Relaxed structures: In5GaSe6

In a sheet of In5GaSe6, every Se atom was replaced by S or Te. Each began in the structure of In5GaSe6, and the atoms and the in-plane lattice relaxed within its symmetry.

A sheet of In5GaSe6, relaxed in r2SCAN+rVV10:
12
Lattice="-10.492 0.0003 0 0.7466 -3.8875 0 0 0 18.4608" pbc="T T F"
Se -4.502 -0.865 6.524
Se -7.541 -3.464 6.601
Se -0.719 -2.154 6.685
In -3.028 -2.597 7.845
In -6.738 -1.294 7.84
In -9.734 -3.885 8.016
Ga -9.715 -3.881 10.643
In -3.018 -2.595 10.622
In -6.768 -1.3 10.619
Se -0.645 -2.139 11.735
Se -7.618 -3.478 11.855
Se -4.512 -0.867 11.948

A sheet of In5GaS6, relaxed in r2SCAN:
12
Lattice="-10.1485 -0.001 0 0.7217 -3.7577 0 0 0 18.1725" pbc="T T F"
S -7.293 -3.349 6.544
S -4.356 -0.837 6.477
S -0.694 -2.082 6.625
In -2.921 -2.509 7.688
In -6.522 -1.253 7.683
In -9.416 -3.757 7.858
Ga -9.395 -3.753 10.501
In -2.91 -2.507 10.477
In -6.559 -1.26 10.476
S -0.611 -2.065 11.485
S -7.384 -3.366 11.612
S -4.368 -0.839 11.694

A sheet of In5GaS6, relaxed in PBEsol:
12
Lattice="-10.0527 -0.0006 0 0.715 -3.7229 0 0 0 18.1725" pbc="T T F"
S -7.228 -3.318 6.535
S -4.315 -0.829 6.468
S -0.685 -2.062 6.615
In -2.894 -2.486 7.697
In -6.461 -1.241 7.692
In -9.328 -3.722 7.869
Ga -9.308 -3.718 10.494
In -2.883 -2.484 10.466
In -6.494 -1.247 10.463
S -0.607 -2.047 11.5
S -7.31 -3.334 11.621
S -4.325 -0.831 11.7

A sheet of In5GaS6, relaxed in r2SCAN+rVV10:
12
Lattice="-10.0876 -0.001 0 0.7174 -3.7352 0 0 0 18.1725" pbc="T T F"
S -7.252 -3.329 6.538
S -4.33 -0.832 6.468
S -0.688 -2.069 6.621
In -2.905 -2.494 7.69
In -6.483 -1.245 7.686
In -9.359 -3.734 7.867
Ga -9.339 -3.73 10.502
In -2.895 -2.492 10.47
In -6.517 -1.252 10.468
S -0.61 -2.054 11.492
S -7.336 -3.346 11.617
S -4.341 -0.834 11.699

A sheet of In5GaTe6, relaxed in r2SCAN:
12
Lattice="-11.363 0.0019 0 0.8092 -4.2132 0 0 0 18.7276" pbc="T T F"
Te -4.874 -0.936 6.549
Te -8.158 -3.751 6.631
Te -0.787 -2.335 6.715
In -3.285 -2.815 7.973
In -7.293 -1.401 7.967
In -10.542 -4.209 8.132
Ga -10.528 -4.206 10.761
In -3.272 -2.813 10.757
In -7.321 -1.406 10.752
Te -0.713 -2.321 11.96
Te -8.236 -3.766 12.076
Te -4.883 -0.938 12.183

A sheet of In5GaTe6, relaxed in r2SCAN+rVV10:
12
Lattice="-11.2732 0.0021 0 0.8029 -4.1803 0 0 0 18.7276" pbc="T T F"
Te -4.836 -0.929 6.538
Te -8.096 -3.722 6.626
Te -0.779 -2.317 6.714
In -3.262 -2.794 7.976
In -7.233 -1.389 7.971
In -10.457 -4.176 8.144
In -3.251 -2.792 10.748
In -7.26 -1.394 10.744
Ga -10.444 -4.173 10.761
Te -0.711 -2.304 11.965
Te -8.166 -3.736 12.082
Te -4.844 -0.93 12.189

A sheet of In5GaS6, held on the lattice of In5GaSe6, relaxed in r2SCAN:
12
Lattice="-10.5633 0.0006 0 0.7518 -3.9145 0 0 0 18.4608" pbc="T T F"
S -4.534 -0.871 6.734
S -7.577 -3.485 6.782
S -0.736 -2.171 6.847
In -6.792 -1.305 7.839
In -3.035 -2.612 7.851
In -9.808 -3.913 7.978
Ga -9.776 -3.907 10.625
In -3.014 -2.608 10.649
In -6.839 -1.314 10.639
S -0.621 -2.149 11.551
S -7.697 -3.508 11.678
S -4.547 -0.873 11.76

A sheet of In5GaS6, held on the lattice of In5GaSe6, relaxed in PBEsol:
12
Lattice="-10.4627 0.0008 0 0.7447 -3.8776 0 0 0 18.4608" pbc="T T F"
S -4.49 -0.862 6.724
S -7.507 -3.452 6.773
S -0.728 -2.15 6.836
In -6.726 -1.292 7.85
In -3.007 -2.588 7.859
In -9.714 -3.876 7.987
Ga -9.687 -3.871 10.618
In -2.987 -2.584 10.637
In -6.771 -1.3 10.629
S -0.618 -2.129 11.564
S -7.62 -3.474 11.687
S -4.503 -0.865 11.769

A sheet of In5GaS6, held on the lattice of In5GaSe6, relaxed in r2SCAN+rVV10:
12
Lattice="-10.487 0.0024 0 0.7471 -3.8897 0 0 0 18.4608" pbc="T T F"
S -4.501 -0.864 6.723
S -7.524 -3.462 6.774
S -0.728 -2.157 6.841
In -6.743 -1.295 7.843
In -3.015 -2.596 7.853
In -9.736 -3.886 7.987
Ga -9.706 -3.881 10.625
In -2.995 -2.592 10.641
In -6.787 -1.304 10.633
S -0.618 -2.135 11.559
S -7.638 -3.484 11.686
S -4.514 -0.867 11.768
